Hexagonal CdCo2O3 from first principles

CdCo2O3 was built from CdZn2O3 (P63mc; itself made from ZnO by substitution) by replacing Zn by Co.

Method
Structure relaxed by PBEsol in the program VASP. Also run on that structure: revPBE (GPAW). Relaxed separately: the machine-learned potential PET-OMat-S.

Computing times, on virtual CPUs of a shared server
Method | k-points | One run
PBEsol (VASP) | 11×11×2 | 2.9 min on 4 CPUs
PET-OMat-S | n/a | under 1 s on 1 CPU
One run is the wall time to compute the 12-atom cell from scratch, at fixed geometry with those k-points, plus any analysis of its bands, orbitals and charges, which differs between methods.

The density of states is a broadened average over interpolated bands, and can be 20% or more from the value at the Fermi level itself. The orbitals' densities at the program's own Fermi level add up to more than the PBEsol density of states. Two such values in three are over 10% too low, and some by half. PBEsol often misses the gap of magnetic compounds like this one. The spins were started parallel, and another order may lie lower.

Structure
The crystal is hexagonal (P63mc). Its primitive cell in fractional coordinates:
a, b, c = 3.24, 3.24, 16.575 Å; α, β, γ = 90°, 90°, 120°
O 0.6667 0.3333 0.272
O 0.3333 0.6667 0.1262
O 0.6667 0.3333 0.6262
O 0.3333 0.6667 0.4737
O 0.6667 0.3333 0.9737
O 0.3333 0.6667 0.772
Co 0.6667 0.3333 0.1589
Co 0.3333 0.6667 0.0102
Co 0.6667 0.3333 0.5102
Co 0.3333 0.6667 0.6589
Cd 0.3333 0.6667 0.3393
Cd 0.6667 0.3333 0.8393

Properties
Property | Method and value
Formation energy (eV/atom) | PBEsol gives −0.701
Spin moment per atom (μB) | PBEsol gives 0.98, revPBE gives 0.99
Volume per atom (Å³) | PBEsol gives 12.56, PET-OMat-S gives 13.80
Bulk modulus (GPa) | PET-OMat-S gives 114
Density of states within 0.4 eV of E_F (states/eV per atom) | PBEsol gives 0.78, revPBE gives 0.57

It has no band gap in PBEsol, and the states at the Fermi level are mainly Co d.

Stability
At 0 K, PET-OMat-S finds no imaginary vibration in a supercell of 48 atoms.